Relaxed structures: In4GaP3Sb2

Hydrostatic pressure was applied to In4GaP3Sb2. The atoms and the lattice relaxed at each pressure.

In4GaP3Sb2 (R3m), relaxed in HISS (our DFT code):
{"group": "R3m", "cell": {"a": 4.262, "c": 52.645}, "sites": [["Ga", "3a", 0, 0, 0.3987], ["In", "3a", 0, 0, 0.004], ["In", "3a", 0, 0, 0.1994], ["In", "3a", 0, 0, 0.5962], ["In", "3a", 0, 0, 0.803], ["P", "3a", 0, 0, 0.0522], ["P", "3a", 0, 0, 0.2477], ["P", "3a", 0, 0, 0.8511], ["Sb", "3a", 0, 0, 0.4484], ["Sb", "3a", 0, 0, 0.6492]]}

In4GaP3Sb2 (R3m), at 2 GPa, relaxed in r2SCAN (our DFT code):
{"group": "R3m", "cell": {"a": 4.243, "c": 52.585}, "sites": [["Ga", "3a", 0, 0, 0.3979], ["In", "3a", 0, 0, 0.0048], ["In", "3a", 0, 0, 0.1994], ["In", "3a", 0, 0, 0.5961], ["In", "3a", 0, 0, 0.8032], ["P", "3a", 0, 0, 0.0528], ["P", "3a", 0, 0, 0.2477], ["P", "3a", 0, 0, 0.8511], ["Sb", "3a", 0, 0, 0.4478], ["Sb", "3a", 0, 0, 0.6491]]}

In4GaP3Sb2 (R3m), at 2 GPa, relaxed in PBEsol (our DFT code):
{"group": "R3m", "cell": {"a": 4.219, "c": 52.357}, "sites": [["Ga", "3a", 0, 0, 0.3978], ["In", "3a", 0, 0, 0.0049], ["In", "3a", 0, 0, 0.1994], ["In", "3a", 0, 0, 0.596], ["In", "3a", 0, 0, 0.8033], ["P", "3a", 0, 0, 0.0529], ["P", "3a", 0, 0, 0.2478], ["P", "3a", 0, 0, 0.8512], ["Sb", "3a", 0, 0, 0.4477], ["Sb", "3a", 0, 0, 0.649]]}

In4GaP3Sb2 (R3m), at 2 GPa, relaxed in HSE06 (our DFT code):
{"group": "R3m", "cell": {"a": 4.24, "c": 52.565}, "sites": [["Ga", "3a", 0, 0, 0.602], ["In", "3a", 0, 0, 0.1968], ["In", "3a", 0, 0, 0.4039], ["In", "3a", 0, 0, 0.8006], ["In", "3a", 0, 0, 0.9953], ["P", "3a", 0, 0, 0.1488], ["P", "3a", 0, 0, 0.7522], ["P", "3a", 0, 0, 0.9473], ["Sb", "3a", 0, 0, 0.3509], ["Sb", "3a", 0, 0, 0.5521]]}

In4GaP3Sb2 (R3m), at 2 GPa, relaxed in HISS (our DFT code):
{"group": "R3m", "cell": {"a": 4.217, "c": 52.221}, "sites": [["Ga", "3a", 0, 0, 0.3985], ["In", "3a", 0, 0, 0.0042], ["In", "3a", 0, 0, 0.1994], ["In", "3a", 0, 0, 0.5962], ["In", "3a", 0, 0, 0.8031], ["P", "3a", 0, 0, 0.0524], ["P", "3a", 0, 0, 0.2478], ["P", "3a", 0, 0, 0.8511], ["Sb", "3a", 0, 0, 0.4482], ["Sb", "3a", 0, 0, 0.6491]]}

In4GaP3Sb2 (R3m), at 4 GPa, relaxed in r2SCAN (our DFT code):
{"group": "R3m", "cell": {"a": 4.199, "c": 52.159}, "sites": [["Ga", "3a", 0, 0, 0.3978], ["In", "3a", 0, 0, 0.0049], ["In", "3a", 0, 0, 0.1994], ["In", "3a", 0, 0, 0.5961], ["In", "3a", 0, 0, 0.8033], ["P", "3a", 0, 0, 0.053], ["P", "3a", 0, 0, 0.2477], ["P", "3a", 0, 0, 0.8512], ["Sb", "3a", 0, 0, 0.4476], ["Sb", "3a", 0, 0, 0.649]]}

In4GaP3Sb2 (R3m), at 4 GPa, relaxed in PBEsol (our DFT code):
{"group": "R3m", "cell": {"a": 4.174, "c": 51.932}, "sites": [["Ga", "3a", 0, 0, 0.6024], ["In", "3a", 0, 0, 0.1966], ["In", "3a", 0, 0, 0.404], ["In", "3a", 0, 0, 0.8005], ["In", "3a", 0, 0, 0.9949], ["P", "3a", 0, 0, 0.1487], ["P", "3a", 0, 0, 0.7522], ["P", "3a", 0, 0, 0.9469], ["Sb", "3a", 0, 0, 0.3511], ["Sb", "3a", 0, 0, 0.5526]]}

In4GaP3Sb2 (R3m), at 4 GPa, relaxed in HSE06 (our DFT code):
{"group": "R3m", "cell": {"a": 4.197, "c": 52.139}, "sites": [["Ga", "3a", 0, 0, 0.3978], ["In", "3a", 0, 0, 0.0048], ["In", "3a", 0, 0, 0.1994], ["In", "3a", 0, 0, 0.5961], ["In", "3a", 0, 0, 0.8033], ["P", "3a", 0, 0, 0.0528], ["P", "3a", 0, 0, 0.2478], ["P", "3a", 0, 0, 0.8512], ["Sb", "3a", 0, 0, 0.4477], ["Sb", "3a", 0, 0, 0.649]]}

In4GaP3Sb2 (R3m), at 4 GPa, relaxed in HISS (our DFT code):
{"group": "R3m", "cell": {"a": 4.177, "c": 51.822}, "sites": [["Ga", "3a", 0, 0, 0.3985], ["In", "3a", 0, 0, 0.0043], ["In", "3a", 0, 0, 0.1994], ["In", "3a", 0, 0, 0.5962], ["In", "3a", 0, 0, 0.8032], ["P", "3a", 0, 0, 0.0525], ["P", "3a", 0, 0, 0.2478], ["P", "3a", 0, 0, 0.8512], ["Sb", "3a", 0, 0, 0.448], ["Sb", "3a", 0, 0, 0.649]]}

In4GaP3Sb2 (R3m), at 8 GPa, relaxed in r2SCAN (our DFT code):
{"group": "R3m", "cell": {"a": 4.126, "c": 51.453}, "sites": [["Ga", "3a", 0, 0, 0.6025], ["In", "3a", 0, 0, 0.1966], ["In", "3a", 0, 0, 0.4039], ["In", "3a", 0, 0, 0.8005], ["In", "3a", 0, 0, 0.9948], ["P", "3a", 0, 0, 0.1488], ["P", "3a", 0, 0, 0.7522], ["P", "3a", 0, 0, 0.9468], ["Sb", "3a", 0, 0, 0.3512], ["Sb", "3a", 0, 0, 0.5528]]}

In4GaP3Sb2 (R3m), at 8 GPa, relaxed in PBEsol (our DFT code):
{"group": "R3m", "cell": {"a": 4.096, "c": 51.271}, "sites": [["Ga", "3a", 0, 0, 0.3972], ["In", "3a", 0, 0, 0.0055], ["In", "3a", 0, 0, 0.1995], ["In", "3a", 0, 0, 0.5961], ["In", "3a", 0, 0, 0.8036], ["P", "3a", 0, 0, 0.0534], ["P", "3a", 0, 0, 0.2478], ["P", "3a", 0, 0, 0.8513], ["Sb", "3a", 0, 0, 0.4469], ["Sb", "3a", 0, 0, 0.6487]]}

In4GaP3Sb2 (R3m), at 8 GPa, relaxed in SOGGA11 (VASP):
{"group": "R3m", "cell": {"a": 4.099, "c": 52.289}, "sites": [["Ga", "3a", 0, 0, 0.3962], ["In", "3a", 0, 0, 0.0069], ["In", "3a", 0, 0, 0.1997], ["In", "3a", 0, 0, 0.5962], ["In", "3a", 0, 0, 0.8039], ["P", "3a", 0, 0, 0.0545], ["P", "3a", 0, 0, 0.2474], ["P", "3a", 0, 0, 0.8511], ["Sb", "3a", 0, 0, 0.4456], ["Sb", "3a", 0, 0, 0.6484]]}

In4GaP3Sb2 (R3m), at 8 GPa, relaxed in HSE06 (our DFT code):
{"group": "R3m", "cell": {"a": 4.123, "c": 51.435}, "sites": [["Ga", "3a", 0, 0, 0.3976], ["In", "3a", 0, 0, 0.0051], ["In", "3a", 0, 0, 0.1995], ["In", "3a", 0, 0, 0.5961], ["In", "3a", 0, 0, 0.8035], ["P", "3a", 0, 0, 0.0531], ["P", "3a", 0, 0, 0.2478], ["P", "3a", 0, 0, 0.8513], ["Sb", "3a", 0, 0, 0.4473], ["Sb", "3a", 0, 0, 0.6488]]}

In4GaP3Sb2 (R3m), at 8 GPa, relaxed in HISS (our DFT code):
{"group": "R3m", "cell": {"a": 4.107, "c": 51.21}, "sites": [["Ga", "3a", 0, 0, 0.3984], ["In", "3a", 0, 0, 0.0045], ["In", "3a", 0, 0, 0.1995], ["In", "3a", 0, 0, 0.5962], ["In", "3a", 0, 0, 0.8034], ["P", "3a", 0, 0, 0.0526], ["P", "3a", 0, 0, 0.2477], ["P", "3a", 0, 0, 0.8512], ["Sb", "3a", 0, 0, 0.4478], ["Sb", "3a", 0, 0, 0.6487]]}
